Relaxed structures: HfZr2Ru3

In HfZr2Ru3, a fraction x of the Ru atoms was replaced by Ni. Every composition used one cell of 12 atoms with 6 of these sites, and the atoms and the lattice relaxed.

HfZr2Ru3 (P4/mmm), relaxed in MS0 (VASP):
{"group": "P4/mmm", "cell": {"a": 3.239, "c": 9.733}, "sites": [["Hf", "1a", 0, 0, 0], ["Ru", "1d", 0.5, 0.5, 0.5], ["Ru", "2h", 0.5, 0.5, 0.1634], ["Zr", "2g", 0, 0, 0.3324]]}

HfZr2Ru3 (P4/mmm), relaxed in HSEsol (our DFT code):
{"group": "P4/mmm", "cell": {"a": 3.216, "c": 9.667}, "sites": [["Hf", "1a", 0, 0, 0], ["Ru", "1d", 0.5, 0.5, 0.5], ["Ru", "2h", 0.5, 0.5, 0.1652], ["Zr", "2g", 0, 0, 0.3329]]}

HfZr2NiRu2 (I4mm), relaxed in PBEsol (our DFT code):
{"group": "I4mm", "cell": {"a": 4.523, "c": 19.351}, "sites": [["Hf", "4b", 0, 0.5, 0.0009], ["Ni", "2a", 0, 0, 0.2504], ["Ni", "2a", 0, 0, 0.5789], ["Ru", "2a", 0, 0, 0.0837], ["Ru", "2a", 0, 0, 0.4182], ["Ru", "2a", 0, 0, 0.7496], ["Ru", "2a", 0, 0, 0.9182], ["Zr", "4b", 0, 0.5, 0.1666], ["Zr", "4b", 0, 0.5, 0.333]]}

HfZr2NiRu2 (I4mm), relaxed in HSEsol (our DFT code):
{"group": "I4mm", "cell": {"a": 4.507, "c": 19.428}, "sites": [["Hf", "4b", 0, 0.5, 0.0008], ["Ni", "2a", 0, 0, 0.2575], ["Ni", "2a", 0, 0, 0.5735], ["Ru", "2a", 0, 0, 0.0834], ["Ru", "2a", 0, 0, 0.4174], ["Ru", "2a", 0, 0, 0.75], ["Ru", "2a", 0, 0, 0.9176], ["Zr", "4b", 0, 0.5, 0.1665], ["Zr", "4b", 0, 0.5, 0.333]]}

Hf2Zr4Ni3Ru3 (I4/mmm), relaxed in PBEsol (our DFT code):
{"group": "I4/mmm", "cell": {"a": 4.524, "c": 19.193}, "sites": [["Hf", "4d", 0, 0.5, 0.25], ["Ni", "2b", 0, 0, 0.5], ["Ni", "4e", 0, 0, 0.1716], ["Ru", "2a", 0, 0, 0], ["Ru", "4e", 0, 0, 0.3325], ["Zr", "8g", 0, 0.5, 0.0835]]}

Hf2Zr4Ni3Ru3 (I4/mmm), relaxed in HSE06 (our DFT code):
{"group": "I4/mmm", "cell": {"a": 4.555, "c": 19.347}, "sites": [["Hf", "4d", 0, 0.5, 0.25], ["Ni", "2b", 0, 0, 0.5], ["Ni", "4e", 0, 0, 0.1751], ["Ru", "2a", 0, 0, 0], ["Ru", "4e", 0, 0, 0.3341], ["Zr", "8g", 0, 0.5, 0.0834]]}

Hf2Zr4Ni3Ru3 (I4/mmm), relaxed in HSEsol (our DFT code):
{"group": "I4/mmm", "cell": {"a": 4.515, "c": 19.209}, "sites": [["Hf", "4d", 0, 0.5, 0.25], ["Ni", "2b", 0, 0, 0.5], ["Ni", "4e", 0, 0, 0.1751], ["Ru", "2a", 0, 0, 0], ["Ru", "4e", 0, 0, 0.3339], ["Zr", "8g", 0, 0.5, 0.0834]]}

Hf2Zr4Ni5Ru (I4mm), relaxed in PBEsol (our DFT code):
{"group": "I4mm", "cell": {"a": 4.474, "c": 19.152}, "sites": [["Hf", "4b", 0, 0.5, 0.0011], ["Ni", "2a", 0, 0, 0.0796], ["Ni", "2a", 0, 0, 0.2525], ["Ni", "2a", 0, 0, 0.4219], ["Ni", "2a", 0, 0, 0.5763], ["Ni", "2a", 0, 0, 0.7518], ["Ru", "2a", 0, 0, 0.9176], ["Zr", "4b", 0, 0.5, 0.1665], ["Zr", "4b", 0, 0.5, 0.3326]]}

Hf2Zr4Ni5Ru (I4mm), relaxed in HSEsol (our DFT code):
{"group": "I4mm", "cell": {"a": 4.461, "c": 19.212}, "sites": [["Hf", "4b", 0, 0.5, 0.0008], ["Ni", "2a", 0, 0, 0.0759], ["Ni", "2a", 0, 0, 0.258], ["Ni", "2a", 0, 0, 0.4208], ["Ni", "2a", 0, 0, 0.5736], ["Ni", "2a", 0, 0, 0.7555], ["Ru", "2a", 0, 0, 0.9168], ["Zr", "4b", 0, 0.5, 0.1664], ["Zr", "4b", 0, 0.5, 0.3325]]}

HfZr2Ni3 (P4/mmm), relaxed in r2SCAN (our DFT code):
{"group": "P4/mmm", "cell": {"a": 3.186, "c": 9.523}, "sites": [["Hf", "1a", 0, 0, 0], ["Ni", "1d", 0.5, 0.5, 0.5], ["Ni", "2h", 0.5, 0.5, 0.1563], ["Zr", "2g", 0, 0, 0.333]]}

HfZr2Ni3 (P4/mmm), relaxed in PBEsol (our DFT code):
{"group": "P4/mmm", "cell": {"a": 3.165, "c": 9.437}, "sites": [["Hf", "1a", 0, 0, 0], ["Ni", "1d", 0.5, 0.5, 0.5], ["Ni", "2h", 0.5, 0.5, 0.1574], ["Zr", "2g", 0, 0, 0.3333]]}

HfZr2Ni3 (P4/mmm), relaxed in MS0 (VASP):
{"group": "P4/mmm", "cell": {"a": 3.168, "c": 9.475}, "sites": [["Hf", "1a", 0, 0, 0], ["Ni", "1d", 0.5, 0.5, 0.5], ["Ni", "2h", 0.5, 0.5, 0.1548], ["Zr", "2g", 0, 0, 0.3324]]}

HfZr2Ni3 (P4/mmm), relaxed in HSEsol (our DFT code):
{"group": "P4/mmm", "cell": {"a": 3.158, "c": 9.444}, "sites": [["Hf", "1a", 0, 0, 0], ["Ni", "1d", 0.5, 0.5, 0.5], ["Ni", "2h", 0.5, 0.5, 0.1563], ["Zr", "2g", 0, 0, 0.3333]]}
